Relaxed structures: In3Ga2AlN6

A uniaxial stress strained In3Ga2AlN6 along [0001]. Positive strain is tensile. Indices refer to the conventional cell of the ordered crystal (P3m1). The atoms and the rest of the lattice relaxed, so that the only stress is the imposed one.

In3Ga2AlN6 (P3m1), relaxed in PBEsol (VASP):
{"group": "P3m1", "cell": {"a": 3.334, "c": 16.519}, "sites": [["Al", "1a", 0, 0, 0.5015], ["Ga", "1b", "1/3", "2/3", 0.6529], ["Ga", "1c", "2/3", "1/3", 0.3497], ["In", "1a", 0, 0, 0.0005], ["In", "1b", "1/3", "2/3", 0.1815], ["In", "1c", "2/3", "1/3", 0.8198], ["N", "1a", 0, 0, 0.1299], ["N", "1a", 0, 0, 0.6155], ["N", "1b", "1/3", "2/3", 0.3128], ["N", "1b", "1/3", "2/3", 0.7689], ["N", "1c", "2/3", "1/3", 0.4679], ["N", "1c", "2/3", "1/3", 0.9491]]}

In3Ga2AlN6 (P3m1), -0.5% uniaxial strain along [0001], relaxed in PBEsol (VASP):
{"group": "P3m1", "cell": {"a": 3.338, "c": 16.437}, "sites": [["Al", "1a", 0, 0, 0.5014], ["Ga", "1b", "1/3", "2/3", 0.6527], ["Ga", "1c", "2/3", "1/3", 0.3495], ["In", "1a", 0, 0, 0.0003], ["In", "1b", "1/3", "2/3", 0.1813], ["In", "1c", "2/3", "1/3", 0.8196], ["N", "1a", 0, 0, 0.1301], ["N", "1a", 0, 0, 0.6157], ["N", "1b", "1/3", "2/3", 0.313], ["N", "1b", "1/3", "2/3", 0.7691], ["N", "1c", "2/3", "1/3", 0.4681], ["N", "1c", "2/3", "1/3", 0.9492]]}

In3Ga2AlN6 (P3m1), +0.5% uniaxial strain along [0001], relaxed in PBEsol (VASP):
{"group": "P3m1", "cell": {"a": 3.33, "c": 16.602}, "sites": [["Al", "1a", 0, 0, 0.5016], ["Ga", "1b", "1/3", "2/3", 0.653], ["Ga", "1c", "2/3", "1/3", 0.3498], ["In", "1a", 0, 0, 0.0007], ["In", "1b", "1/3", "2/3", 0.1817], ["In", "1c", "2/3", "1/3", 0.8199], ["N", "1a", 0, 0, 0.1298], ["N", "1a", 0, 0, 0.6153], ["N", "1b", "1/3", "2/3", 0.3127], ["N", "1b", "1/3", "2/3", 0.7687], ["N", "1c", "2/3", "1/3", 0.4678], ["N", "1c", "2/3", "1/3", 0.9489]]}

In3Ga2AlN6 (P3m1), +1% uniaxial strain along [0001], relaxed in PBEsol (VASP):
{"group": "P3m1", "cell": {"a": 3.326, "c": 16.685}, "sites": [["Al", "1a", 0, 0, 0.5018], ["Ga", "1b", "1/3", "2/3", 0.6531], ["Ga", "1c", "2/3", "1/3", 0.35], ["In", "1a", 0, 0, 0.0009], ["In", "1b", "1/3", "2/3", 0.1819], ["In", "1c", "2/3", "1/3", 0.8201], ["N", "1a", 0, 0, 0.1296], ["N", "1a", 0, 0, 0.6151], ["N", "1b", "1/3", "2/3", 0.3126], ["N", "1b", "1/3", "2/3", 0.7685], ["N", "1c", "2/3", "1/3", 0.4676], ["N", "1c", "2/3", "1/3", 0.9487]]}

In3Ga2AlN6 (P3m1), +1% uniaxial strain along [0001], other dimensions held, relaxed in PBEsol (VASP):
{"group": "P3m1", "cell": {"a": 3.334, "c": 16.685}, "sites": [["Al", "1a", 0, 0, 0.5018], ["Ga", "1b", "1/3", "2/3", 0.6532], ["Ga", "1c", "2/3", "1/3", 0.3499], ["In", "1a", 0, 0, 0.0008], ["In", "1b", "1/3", "2/3", 0.1818], ["In", "1c", "2/3", "1/3", 0.82], ["N", "1a", 0, 0, 0.1297], ["N", "1a", 0, 0, 0.6152], ["N", "1b", "1/3", "2/3", 0.3126], ["N", "1b", "1/3", "2/3", 0.7686], ["N", "1c", "2/3", "1/3", 0.4677], ["N", "1c", "2/3", "1/3", 0.9488]]}
